Relaxed structures: MnAl

Biaxial strain was applied to MnAl in the (110) plane. Positive strain is tensile. The atoms and the rest of the lattice relaxed, so that the only stress is the imposed one.

MnAl (P4/mmm), spin-polarized, relaxed in rev-vdW-DF2 (VASP):
{"group": "P4/mmm", "cell": {"a": 2.739, "c": 3.453}, "sites": [["Al", "1d", 0.5, 0.5, 0.5], ["Mn", "1a", 0, 0, 0]]}

MnAl (P4/mmm), spin-polarized, relaxed in SCAN (VASP):
{"group": "P4/mmm", "cell": {"a": 2.716, "c": 3.57}, "sites": [["Al", "1d", 0.5, 0.5, 0.5], ["Mn", "1a", 0, 0, 0]]}

MnAl (P4/mmm), spin-polarized, relaxed in HSE03 (our DFT code) (doubtful):
{"group": "P4/mmm", "cell": {"a": 2.833, "c": 3.801}, "sites": [["Al", "1d", 0.5, 0.5, 0.5], ["Mn", "1a", 0, 0, 0]]}

MnAl (P4/mmm), -0.8% biaxial strain in the (110) plane, spin-polarized, relaxed in r2SCAN (our DFT code):
{"group": "Cmmm", "cell": {"a": 3.808, "b": 3.862, "c": 3.623}, "sites": [["Al", "2c", 0, 0.5, 0.5], ["Mn", "2a", 0, 0, 0]]}

MnAl (P4/mmm), -0.8% biaxial strain in the (110) plane, spin-polarized, relaxed in PBEsol (our DFT code):
{"group": "Cmmm", "cell": {"a": 3.826, "b": 3.885, "c": 3.405}, "sites": [["Al", "2c", 0, 0.5, 0.5], ["Mn", "2a", 0, 0, 0]]}

MnAl (P4/mmm), -0.8% biaxial strain in the (110) plane, spin-polarized, relaxed in SCAN (VASP):
{"group": "Cmmm", "cell": {"a": 3.809, "b": 3.862, "c": 3.542}, "sites": [["Al", "2c", 0, 0.5, 0.5], ["Mn", "2a", 0, 0, 0]]}

MnAl (P4/mmm), -0.8% biaxial strain in the (110) plane, spin-polarized, relaxed in HSE06 (our DFT code) (doubtful):
{"group": "Cmmm", "cell": {"a": 3.973, "b": 4.021, "c": 3.766}, "sites": [["Al", "2c", 0, 0.5, 0.5], ["Mn", "2a", 0, 0, 0]]}

MnAl (P4/mmm), -0.8% biaxial strain in the (110) plane, spin-polarized, relaxed in HSE03 (our DFT code) (doubtful):
{"group": "Cmmm", "cell": {"a": 3.976, "b": 4.023, "c": 3.769}, "sites": [["Al", "2c", 0, 0.5, 0.5], ["Mn", "2a", 0, 0, 0]]}

MnAl (P4/mmm), -1.6% biaxial strain in the (110) plane, spin-polarized, relaxed in r2SCAN (our DFT code):
{"group": "Cmmm", "cell": {"a": 3.777, "b": 3.886, "c": 3.594}, "sites": [["Al", "2c", 0, 0.5, 0.5], ["Mn", "2a", 0, 0, 0]]}

MnAl (P4/mmm), -1.6% biaxial strain in the (110) plane, spin-polarized, relaxed in PBEsol (our DFT code):
{"group": "Cmmm", "cell": {"a": 3.795, "b": 3.913, "c": 3.377}, "sites": [["Al", "2c", 0, 0.5, 0.5], ["Mn", "2a", 0, 0, 0]]}

MnAl (P4/mmm), -1.6% biaxial strain in the (110) plane, spin-polarized, relaxed in SCAN (VASP):
{"group": "Cmmm", "cell": {"a": 3.779, "b": 3.885, "c": 3.513}, "sites": [["Al", "2c", 0, 0.5, 0.5], ["Mn", "2a", 0, 0, 0]]}

MnAl (P4/mmm), -1.6% biaxial strain in the (110) plane, spin-polarized, relaxed in HSE06 (our DFT code) (doubtful):
{"group": "Cmmm", "cell": {"a": 3.941, "b": 4.035, "c": 3.736}, "sites": [["Al", "2c", 0, 0.5, 0.5], ["Mn", "2a", 0, 0, 0]]}

MnAl (P4/mmm), -1.6% biaxial strain in the (110) plane, spin-polarized, relaxed in HSE03 (our DFT code) (doubtful):
{"group": "Cmmm", "cell": {"a": 3.944, "b": 4.038, "c": 3.739}, "sites": [["Al", "2c", 0, 0.5, 0.5], ["Mn", "2a", 0, 0, 0]]}

MnAl (P4/mmm), -2.4% biaxial strain in the (110) plane, spin-polarized, relaxed in r2SCAN (our DFT code):
{"group": "Cmmm", "cell": {"a": 3.747, "b": 3.91, "c": 3.565}, "sites": [["Al", "2c", 0, 0.5, 0.5], ["Mn", "2a", 0, 0, 0]]}

MnAl (P4/mmm), -2.4% biaxial strain in the (110) plane, spin-polarized, relaxed in PBEsol (our DFT code):
{"group": "Cmmm", "cell": {"a": 3.764, "b": 3.94, "c": 3.35}, "sites": [["Al", "2c", 0, 0.5, 0.5], ["Mn", "2a", 0, 0, 0]]}

MnAl (P4/mmm), -2.4% biaxial strain in the (110) plane, spin-polarized, relaxed in rev-vdW-DF2 (VASP):
{"group": "Cmmm", "cell": {"a": 3.78, "b": 3.958, "c": 3.37}, "sites": [["Al", "2c", 0, 0.5, 0.5], ["Mn", "2a", 0, 0, 0]]}

MnAl (P4/mmm), -2.4% biaxial strain in the (110) plane, spin-polarized, relaxed in SCAN (VASP):
{"group": "Cmmm", "cell": {"a": 3.748, "b": 3.909, "c": 3.485}, "sites": [["Al", "2c", 0, 0.5, 0.5], ["Mn", "2a", 0, 0, 0]]}

MnAl (P4/mmm), -2.4% biaxial strain in the (110) plane, spin-polarized, relaxed in HSE06 (our DFT code) (doubtful):
{"group": "Cmmm", "cell": {"a": 3.909, "b": 4.052, "c": 3.705}, "sites": [["Al", "2c", 0, 0.5, 0.5], ["Mn", "2a", 0, 0, 0]]}

MnAl (P4/mmm), -2.4% biaxial strain in the (110) plane, spin-polarized, relaxed in HSE03 (our DFT code) (doubtful):
{"group": "Cmmm", "cell": {"a": 3.911, "b": 4.055, "c": 3.708}, "sites": [["Al", "2c", 0, 0.5, 0.5], ["Mn", "2a", 0, 0, 0]]}

MnAl (P4/mmm), -2.4% biaxial strain in the (110) plane, other dimensions held, spin-polarized, relaxed in r2SCAN (our DFT code):
{"group": "Cmmm", "cell": {"a": 3.747, "b": 3.839, "c": 3.565}, "sites": [["Al", "2c", 0, 0.5, 0.5], ["Mn", "2a", 0, 0, 0]]}

MnAl (P4/mmm), -2.4% biaxial strain in the (110) plane, other dimensions held, spin-polarized, relaxed in PBEsol (our DFT code):
{"group": "Cmmm", "cell": {"a": 3.764, "b": 3.857, "c": 3.35}, "sites": [["Al", "2c", 0, 0.5, 0.5], ["Mn", "2a", 0, 0, 0]]}

MnAl (P4/mmm), -2.4% biaxial strain in the (110) plane, other dimensions held, spin-polarized, relaxed in SCAN (VASP):
{"group": "Cmmm", "cell": {"a": 3.748, "b": 3.84, "c": 3.485}, "sites": [["Al", "2c", 0, 0.5, 0.5], ["Mn", "2a", 0, 0, 0]]}

MnAl (P4/mmm), -2.4% biaxial strain in the (110) plane, other dimensions held, spin-polarized, relaxed in HSE06 (our DFT code) (doubtful):
{"group": "Cmmm", "cell": {"a": 3.909, "b": 4.006, "c": 3.705}, "sites": [["Al", "2c", 0, 0.5, 0.5], ["Mn", "2a", 0, 0, 0]]}

MnAl (P4/mmm), -2.4% biaxial strain in the (110) plane, other dimensions held, spin-polarized, relaxed in HSE03 (our DFT code) (doubtful):
{"group": "Cmmm", "cell": {"a": 3.911, "b": 4.008, "c": 3.708}, "sites": [["Al", "2c", 0, 0.5, 0.5], ["Mn", "2a", 0, 0, 0]]}
